Relaxed structures: TiRuNiAl

One point defect at a time was put into TiRuNiAl: Al-on-Ti antisite; Ti-on-Ni antisite; Al-on-Ru antisite. The perfect cell has 32 atoms. Its lattice was held, and the atoms relaxed.

A neutral Al-on-Ti antisite in TiRuNiAl (F-43m), 32-atom cell, relaxed in r2SCAN:
{"group": "F-43m", "cell": {"a": 11.918}, "sites": [["Al", "4a", 0, 0, 0], ["Al", "4c", 0.25, 0.25, 0.25], ["Al", "4d", 0.25, 0.25, 0.75], ["Al", "24f", 0, 0, 0.2498], ["Ni", "16e", 0.1237, 0.1237, 0.1237], ["Ni", "16e", 0.1243, 0.1243, 0.6243], ["Ru", "16e", 0.1246, 0.1246, 0.8754], ["Ru", "16e", 0.1248, 0.1248, 0.3752], ["Ti", "4b", 0, 0, 0.5], ["Ti", "24g", 0.0006, 0.25, 0.75]]}

A neutral Al-on-Ti antisite in TiRuNiAl (F-43m), 32-atom cell, relaxed in PBEsol:
{"group": "F-43m", "cell": {"a": 11.873}, "sites": [["Al", "4a", 0, 0, 0], ["Al", "4c", 0.25, 0.25, 0.25], ["Al", "4d", 0.25, 0.25, 0.75], ["Al", "24f", 0, 0, 0.2501], ["Ni", "16e", 0.1237, 0.1237, 0.1237], ["Ni", "16e", 0.1243, 0.1243, 0.6243], ["Ru", "16e", 0.1246, 0.1246, 0.8754], ["Ru", "16e", 0.1248, 0.1248, 0.3752], ["Ti", "4b", 0, 0, 0.5], ["Ti", "24g", 0.0006, 0.25, 0.75]]}

A neutral Ti-on-Ni antisite in TiRuNiAl (F-43m), 32-atom cell, relaxed in r2SCAN:
{"group": "F-43m", "cell": {"a": 11.918}, "sites": [["Al", "16e", 0.1218, 0.1218, 0.8782], ["Al", "16e", 0.125, 0.125, 0.375], ["Ni", "4c", 0.25, 0.25, 0.25], ["Ni", "24f", 0, 0, 0.2486], ["Ru", "4a", 0, 0, 0], ["Ru", "4b", 0, 0, 0.5], ["Ru", "24g", 0.0009, 0.25, 0.25], ["Ti", "4d", 0.25, 0.25, 0.75], ["Ti", "16e", 0.1238, 0.1238, 0.6238], ["Ti", "16e", 0.1255, 0.1255, 0.1255]]}

A neutral Ti-on-Ni antisite in TiRuNiAl (F-43m), 32-atom cell, relaxed in PBEsol:
{"group": "F-43m", "cell": {"a": 11.873}, "sites": [["Al", "16e", 0.1219, 0.1219, 0.8781], ["Al", "16e", 0.125, 0.125, 0.375], ["Ni", "4c", 0.25, 0.25, 0.25], ["Ni", "24f", 0, 0, 0.2487], ["Ru", "4a", 0, 0, 0], ["Ru", "4b", 0, 0, 0.5], ["Ru", "24g", 0.0008, 0.25, 0.25], ["Ti", "4d", 0.25, 0.25, 0.75], ["Ti", "16e", 0.124, 0.124, 0.624], ["Ti", "16e", 0.1256, 0.1256, 0.1256]]}

A neutral Al-on-Ru antisite in TiRuNiAl (F-43m), 32-atom cell, relaxed in r2SCAN:
{"group": "F-43m", "cell": {"a": 11.918}, "sites": [["Al", "4a", 0, 0, 0], ["Al", "16e", 0.1243, 0.1243, 0.3757], ["Al", "16e", 0.1271, 0.1271, 0.8729], ["Ni", "4c", 0.25, 0.25, 0.25], ["Ni", "4d", 0.25, 0.25, 0.75], ["Ni", "24f", 0, 0, 0.2467], ["Ru", "4b", 0, 0, 0.5], ["Ru", "24g", 0.0004, 0.25, 0.75], ["Ti", "16e", 0.1243, 0.1243, 0.6243], ["Ti", "16e", 0.1277, 0.1277, 0.1277]]}

A neutral Al-on-Ru antisite in TiRuNiAl (F-43m), 32-atom cell, relaxed in PBEsol:
{"group": "F-43m", "cell": {"a": 11.873}, "sites": [["Al", "4a", 0, 0, 0], ["Al", "16e", 0.1243, 0.1243, 0.3757], ["Al", "16e", 0.1273, 0.1273, 0.8727], ["Ni", "4c", 0.25, 0.25, 0.25], ["Ni", "4d", 0.25, 0.25, 0.75], ["Ni", "24f", 0, 0, 0.2468], ["Ru", "4b", 0, 0, 0.5], ["Ru", "24g", 0.0003, 0.25, 0.75], ["Ti", "16e", 0.1243, 0.1243, 0.6243], ["Ti", "16e", 0.1278, 0.1278, 0.1278]]}
